Relaxed structures: GaP

In GaP, one P atom in 18 was replaced by C or Ge. All runs used one cell of 36 atoms, in which the atoms and the lattice relaxed.

C substituting for P in GaP (P63mc), 1 in 18, relaxed in PBE (VASP):
{"group": "R3m", "cell": {"a": 11.536, "c": 19.005}, "sites": [["C", "3a", 0, 0, 0.0696], ["Ga", "3a", 0, 0, 0.2788], ["Ga", "3a", 0, 0, 0.6107], ["Ga", "3a", 0, 0, 0.9621], ["Ga", "9b", 0.0965, 0.193, 0.1055], ["Ga", "9b", 0.1102, 0.5551, 0.1111], ["Ga", "9b", 0.1109, 0.2217, 0.7789], ["Ga", "18c", 0, 0.3317, 0.2776], ["P", "3a", 0, 0, 0.4033], ["P", "3a", 0, 0, 0.7355], ["P", "9b", 0.1085, 0.217, 0.9048], ["P", "9b", 0.1097, 0.2194, 0.2328], ["P", "9b", 0.1104, 0.5552, 0.2359], ["P", "18c", 0.0007, 0.3297, 0.0696]]}

Ge substituting for P in GaP (P63mc), 1 in 18, spin-polarized, relaxed in PBE (VASP):
{"group": "R3m", "cell": {"a": 11.674, "c": 19.235}, "sites": [["Ga", "3a", 0, 0, 0.2758], ["Ga", "3a", 0, 0, 0.6109], ["Ga", "3a", 0, 0, 0.9447], ["Ga", "9b", 0.1088, 0.5544, 0.1127], ["Ga", "9b", 0.1097, 0.5549, 0.777], ["Ga", "9b", 0.1108, 0.5554, 0.4446], ["Ga", "18c", 0.0004, 0.3327, 0.2783], ["Ge", "3a", 0, 0, 0.4019], ["P", "3a", 0, 0, 0.0693], ["P", "3a", 0, 0, 0.7359], ["P", "9b", 0.1093, 0.5547, 0.237], ["P", "9b", 0.1104, 0.5552, 0.9011], ["P", "9b", 0.1109, 0.5554, 0.5694], ["P", "18c", 0.001, 0.3343, 0.4027]]}
